Relaxed structures: Sn2GeSiTe8

In Sn2GeSiTe8, every Sn atom was replaced by Zr, Hf or W. Each began in the structure of Sn2GeSiTe8, and the atoms and the lattice relaxed within its symmetry.

Sn2GeSiTe8 (Pmmm), unstable to distortion according to a learned potential, relaxed in PBEsol (CP2K):
{"group": "Pmmm", "cell": {"a": 4.261, "b": 9.629, "c": 9.63}, "sites": [["Ge", "1g", 0, 0.5, 0.5], ["Si", "1d", 0.5, 0, 0.5], ["Sn", "1a", 0, 0, 0], ["Sn", "1f", 0.5, 0.5, 0], ["Te", "2o", 0.5, 0.201, 0], ["Te", "2p", 0.5, 0.29, 0.5], ["Te", "2q", 0, 0, 0.3197], ["Te", "2r", 0, 0.5, 0.211]]}

Zr2GeSiTe8 (Pmmm), unstable to distortion according to a learned potential, relaxed in r2SCAN (VASP):
{"group": "Pmmm", "cell": {"a": 4.127, "b": 9.588, "c": 9.606}, "sites": [["Ge", "1g", 0, 0.5, 0.5], ["Si", "1f", 0.5, 0.5, 0], ["Te", "2m", 0, 0.3081, 0], ["Te", "2n", 0, 0.2018, 0.5], ["Te", "2s", 0.5, 0, 0.2015], ["Te", "2t", 0.5, 0.5, 0.2877], ["Zr", "1a", 0, 0, 0], ["Zr", "1d", 0.5, 0, 0.5]]}

Zr2GeSiTe8 (Pmmm), unstable to distortion according to a learned potential, relaxed in PBE (VASP):
{"group": "Pmmm", "cell": {"a": 4.022, "b": 9.736, "c": 9.77}, "sites": [["Ge", "1g", 0, 0.5, 0.5], ["Si", "1f", 0.5, 0.5, 0], ["Te", "2m", 0, 0.3049, 0], ["Te", "2n", 0, 0.2038, 0.5], ["Te", "2s", 0.5, 0, 0.2048], ["Te", "2t", 0.5, 0.5, 0.2817], ["Zr", "1a", 0, 0, 0], ["Zr", "1d", 0.5, 0, 0.5]]}

Zr2GeSiTe8 (Pmmm), unstable to distortion according to a learned potential, relaxed in PBEsol (CP2K):
{"group": "Pmmm", "cell": {"a": 3.936, "b": 9.695, "c": 9.757}, "sites": [["Ge", "1g", 0, 0.5, 0.5], ["Si", "1f", 0.5, 0.5, 0], ["Te", "2m", 0, 0.303, 0], ["Te", "2n", 0, 0.2065, 0.5], ["Te", "2s", 0.5, 0, 0.2072], ["Te", "2t", 0.5, 0.5, 0.2816], ["Zr", "1a", 0, 0, 0], ["Zr", "1d", 0.5, 0, 0.5]]}

Hf2GeSiTe8 (Pmmm), unstable to distortion according to a learned potential, relaxed in PBE (VASP):
{"group": "Pmmm", "cell": {"a": 4.096, "b": 9.625, "c": 9.64}, "sites": [["Ge", "1g", 0, 0.5, 0.5], ["Hf", "1a", 0, 0, 0], ["Hf", "1f", 0.5, 0.5, 0], ["Si", "1d", 0.5, 0, 0.5], ["Te", "2o", 0.5, 0.202, 0], ["Te", "2p", 0.5, 0.2836, 0.5], ["Te", "2q", 0, 0, 0.3038], ["Te", "2r", 0, 0.5, 0.1999]]}

Hf2GeSiTe8 (Pmmm), unstable to distortion according to a learned potential, relaxed in PBEsol (CP2K):
{"group": "Pmmm", "cell": {"a": 4.008, "b": 9.591, "c": 9.605}, "sites": [["Ge", "1g", 0, 0.5, 0.5], ["Hf", "1a", 0, 0, 0], ["Hf", "1d", 0.5, 0, 0.5], ["Si", "1f", 0.5, 0.5, 0], ["Te", "2m", 0, 0.302, 0], ["Te", "2n", 0, 0.2024, 0.5], ["Te", "2s", 0.5, 0, 0.2042], ["Te", "2t", 0.5, 0.5, 0.2829]]}

W2GeSiTe8 (Pmmm), unstable to distortion according to a learned potential, relaxed in PBE (VASP):
{"group": "Pmmm", "cell": {"a": 4.132, "b": 9.15, "c": 9.263}, "sites": [["Ge", "1g", 0, 0.5, 0.5], ["Si", "1d", 0.5, 0, 0.5], ["Te", "2o", 0.5, 0.1973, 0], ["Te", "2p", 0.5, 0.2889, 0.5], ["Te", "2q", 0, 0, 0.2934], ["Te", "2r", 0, 0.5, 0.1874], ["W", "1a", 0, 0, 0], ["W", "1f", 0.5, 0.5, 0]]}

W2GeSiTe8 (Pmmm), unstable to distortion according to a learned potential, relaxed in PBEsol (CP2K):
{"group": "Pmmm", "cell": {"a": 4.07, "b": 9.131, "c": 9.221}, "sites": [["Ge", "1g", 0, 0.5, 0.5], ["Si", "1d", 0.5, 0, 0.5], ["Te", "2o", 0.5, 0.1997, 0], ["Te", "2p", 0.5, 0.2885, 0.5], ["Te", "2q", 0, 0, 0.2931], ["Te", "2r", 0, 0.5, 0.1904], ["W", "1a", 0, 0, 0], ["W", "1f", 0.5, 0.5, 0]]}
